Relaxed structures: CaScBi2

Films of CaScBi2 were cut with (10-10) or (11-20) faces. Each has the bulk's composition, and bare surfaces. Indices refer to the conventional cell of the ordered crystal (R-3m). On the cubic axes of the simpler crystal in which Ca and Sc aren't told apart, (10-10) is of the type {211} and (11-20) is of the type {110}. The in-plane lattice was held at the bulk's, and all atoms relaxed.

CaScBi2 (R-3m), relaxed in PBEsol:
{"group": "R-3m", "cell": {"a": 4.235, "c": 22.657}, "sites": [["Bi", "6c", 0, 0, 0.2418], ["Ca", "3a", 0, 0, 0], ["Sc", "3b", 0, 0, 0.5]]}

The (10-10) surface of CaScBi2 (R-3m), 12.2 Å film, relaxed in r2SCAN:
40
Lattice="4.3706 0 0 0 22.1246 0 0 0 24.0006" pbc="T T F"
Bi 2.185 10.027 6.518
Ca 2.185 13.462 6.57
Bi 2.185 19.847 6.683
Sc 2.185 4.014 6.999
Bi 0 2.301 7.11
Sc 0 17.845 7.455
Bi 0 11.943 8.04
Ca 0 8.042 8.177
Bi 2.185 16.047 8.322
Ca 2.185 0.401 8.446
Bi 2.185 5.876 9.045
Bi 0 20.08 9.352
Sc 2.185 10.791 9.787
Sc 0 3.969 10.142
Ca 0 14.402 10.128
Sc 2.185 18.164 10.73
Bi 2.185 2.181 11.078
Bi 0 9.308 11.078
Bi 2.185 12.781 11.859
Ca 0 0.14 12.036
Ca 2.185 7.235 11.965
Bi 0 16.719 12.142
Bi 0 5.194 12.922
Bi 2.185 20.191 12.922
Sc 0 11.335 13.27
Sc 2.185 3.406 13.859
Ca 2.185 15.097 13.873
Sc 0 18.708 14.214
Bi 2.185 9.42 14.649
Bi 0 1.499 14.956
Ca 0 6.974 15.554
Bi 0 13.452 15.679
Ca 2.185 21.458 15.824
Bi 2.185 17.557 15.961
Sc 2.185 11.654 16.545
Bi 2.185 5.074 16.891
Sc 0 3.361 17.002
Bi 0 9.652 17.317
Ca 0 16.038 17.431
Bi 0 19.472 17.483

The (10-10) surface of CaScBi2 (R-3m), 12.2 Å film, relaxed in PBEsol:
40
Lattice="4.2347 0 0 0 22.6594 0 0 0 24.0006" pbc="T T F"
Bi 2.117 10.32 6.674
Ca 2.117 13.714 6.711
Bi 2.117 20.271 6.935
Sc 2.117 4.076 7.103
Bi 0 2.311 7.255
Sc 0 18.218 7.584
Ca 0 8.334 8.346
Bi 0 12.156 8.253
Bi 2.117 16.356 8.344
Ca 2.117 0.374 8.546
Bi 2.117 6.044 9.047
Bi 0 20.558 9.496
Sc 2.117 11.011 9.994
Sc 0 4.107 10.142
Ca 0 14.715 10.17
Sc 2.117 18.533 10.614
Bi 2.117 2.288 11.07
Bi 0 9.498 11.302
Ca 2.117 7.308 11.944
Bi 2.117 13.114 11.922
Ca 0 0.245 12.056
Bi 0 17.098 12.079
Bi 2.117 20.715 12.699
Bi 0 5.265 12.931
Sc 0 11.68 13.386
Ca 2.117 15.498 13.831
Sc 2.117 3.446 13.858
Sc 0 19.202 14.007
Bi 2.117 9.654 14.505
Bi 0 1.509 14.954
Ca 0 7.179 15.455
Bi 0 13.856 15.656
Bi 2.117 18.056 15.748
Ca 2.117 21.878 15.654
Sc 2.117 11.994 16.417
Bi 2.117 5.242 16.746
Sc 0 3.477 16.898
Bi 0 9.941 17.066
Ca 0 16.499 17.289
Bi 0 19.892 17.327

The (11-20) surface of CaScBi2 (R-3m), 12.7 Å film, relaxed in r2SCAN:
24
Lattice="7.7935 -0.1305 0 -2.3304 7.2024 0 0 0 23.5853" pbc="T T F"
Bi 1.906 2.178 5.916
Bi 3.557 4.894 5.916
Ca -1.165 3.601 6.379
Sc 3.897 -0.065 6.664
Ca 0 0 8.505
Bi 5.199 1.661 8.515
Sc 2.732 3.536 8.539
Bi 0.265 5.411 8.515
Sc 3.897 -0.065 10.699
Bi 1.545 1.828 10.693
Ca -1.165 3.601 10.742
Bi 3.918 5.244 10.693
Ca 0 0 12.843
Bi 5.083 1.643 12.893
Sc 2.732 3.536 12.886
Bi 0.38 5.429 12.893
Sc 3.897 -0.065 15.046
Bi 1.43 1.81 15.07
Ca -1.165 3.601 15.08
Bi 4.033 5.262 15.07
Sc 2.732 3.536 16.921
Ca 0 0 17.206
Bi 4.723 1.293 17.67
Bi 0.74 5.779 17.67

The (11-20) surface of CaScBi2 (R-3m), 12.7 Å film, relaxed in PBEsol:
24
Lattice="7.939 -0.001 0 -2.258 6.9786 0 0 0 23.5853" pbc="T T F"
Bi 1.969 2.159 6.059
Bi 3.712 4.819 6.059
Ca -1.129 3.489 6.504
Sc 3.969 0 6.789
Ca 0 0 8.555
Bi 5.322 1.709 8.615
Sc 2.84 3.489 8.626
Bi 0.359 5.268 8.615
Sc 3.969 0 10.741
Bi 1.592 1.793 10.72
Bi 4.089 5.184 10.72
Ca -1.129 3.489 10.775
Ca 0 0 12.81
Sc 2.84 3.489 12.845
Bi 5.218 1.695 12.866
Bi 0.463 5.282 12.866
Sc 3.969 0 14.96
Bi 1.488 1.779 14.971
Ca -1.129 3.489 15.03
Bi 4.193 5.199 14.971
Sc 2.84 3.489 16.796
Ca 0 0 17.081
Bi 4.841 1.329 17.526
Bi 0.84 5.648 17.526
